Crystal record: Ca3Mg2Cu2As4 (P-3m1)

The starting structure is a calculated one, made by putting other elements into a structure from the Materials Project or the Crystallography Open Database and relaxing it with the learned potential PET-OMat.

r2SCAN: meta-GGA DFT (VASP), gave the structure
HSE06: hybrid DFT (VASP), at the r2SCAN geometry
PBEsol: plane-wave DFT (VASP), relaxed for itself
SevenNet-l3i5: machine-learned potential, relaxed for itself

Computing times, on virtual CPUs of a shared Intel Xeon server
Method | k-points | One run
r2SCAN (VASP) | 9×9×2 | not given
PBEsol (VASP) | 9×9×2 | not given
SCAN (GPAW) | 9×9×2 | 7.6 min on 8 CPUs
TASK (GPAW) | 9×9×2 | 5.3 min on 4 CPUs
HSE06 (VASP) | 5×5×1 | not given
HSE03 (VASP) | 5×5×1 | not given
SevenNet-l3i5 | n/a | under 1 s on 1 CPU
One run is the wall time to compute the 11-atom cell from scratch, at fixed geometry with those k-points, plus any analysis of its bands, orbitals and charges, which differs between methods.

Optical values are for the mean permittivity over polarisations, from direct transitions, broadened by 0.1 eV or more, and lack excitons, local fields and phonons. They have a k-mesh of their own (12×12×4), which can leave them a few per cent off. For HSE06 they come from the transitions of r2SCAN, all moved by the difference between the direct gaps, which can jump by a few tenths of an eV where that gap changes its k-point or its bands. The onset of absorption is not the band gap. In tests on known crystals, it was typically 23% too low in PBEsol and 8% too low in r2SCAN, but 9% too high with the hybrid HSE06. In tests on transparent crystals, the index at 589 nm was typically 11% too high in PBEsol and 6% too high in r2SCAN, and 3 or 4% off with the hybrid HSE06. In tests on known crystals, the index and extinction at 193 nm were typically 0.1 off, and at times 0.6. A method whose gap is too narrow can find absorption in a crystal that is really transparent at that wavelength.

Trigonal, P-3m1 (No. 164), with a = 4.237 Å, c = 15.090 Å
Mg 2d (1/3, 2/3, 0.4371)
Ca 1a (0, 0, 0), 2c (0, 0, 0.2607)
Cu 2d (2/3, 1/3, 0.1311)
As 2d (1/3, 2/3, 0.1303), 2d (2/3, 1/3, 0.3809)

At 0 K, SevenNet-l3i5 finds no imaginary vibration in a supercell of 44 atoms.

Property | r2SCAN | HSE06 | PBEsol | SevenNet-l3i5
Band gap (eV) | 0.57 | 0.96 | 0.25 | n/a
Formation energy (eV/atom) | −1.028 | n/a | −0.869 | −0.872
Volume per atom (Å³) | 21.33 | n/a | 20.85 | 21.57
Onset of strong absorption (10 per μm), in eV | 2.16 | 2.50 | 1.83 | n/a
Reflectance at 589 nm (%) | 37.2 | 32.1 | 47.6 | n/a
Refractive index at 589 nm | 4.09 | 3.60 | 5.03 | n/a
Extinction coefficient at 193 nm | 2.19 | 2.30 | 2.20 | n/a
Bulk modulus (GPa) | n/a | n/a | n/a | 58
Harmonic-mean electron mass (m_e) | 0.430 | n/a | n/a | n/a
Harmonic-mean hole mass (m_e) | 0.16 | n/a | n/a | n/a

In r2SCAN the gap is indirect; the valence edge is mainly As p and Cu d; the conduction edge is mainly Ca d and Cu d.